Relaxed structures: Co

In pure Co, the spins of the Co atoms were started parallel, alternating in sign from one plane of Co to the next, or absent. The atoms, the lattice and the sizes of the moments relaxed in each state.

Co (Fm-3m), spins ferromagnetic, relaxed in r2SCAN (VASP):
{"group": "Fm-3m", "cell": {"a": 3.511}, "sites": [["Co", "4a", 0, 0, 0]]}

Co (started in Fm-3m), spins alternating (001) planes, relaxed in r2SCAN (VASP):
{"group": "I4/mmm", "cell": {"a": 2.365, "c": 3.961}, "sites": [["Co", "2a", 0, 0, 0]]}

Co (started in Fm-3m), spins alternating (111) planes, relaxed in r2SCAN (VASP):
{"group": "R-3m", "cell": {"a": 2.435, "c": 6.514}, "sites": [["Co", "3a", 0, 0, 0]]}

Co (Fm-3m), no spin, relaxed in r2SCAN (VASP):
{"group": "Fm-3m", "cell": {"a": 3.412}, "sites": [["Co", "4a", 0, 0, 0]]}
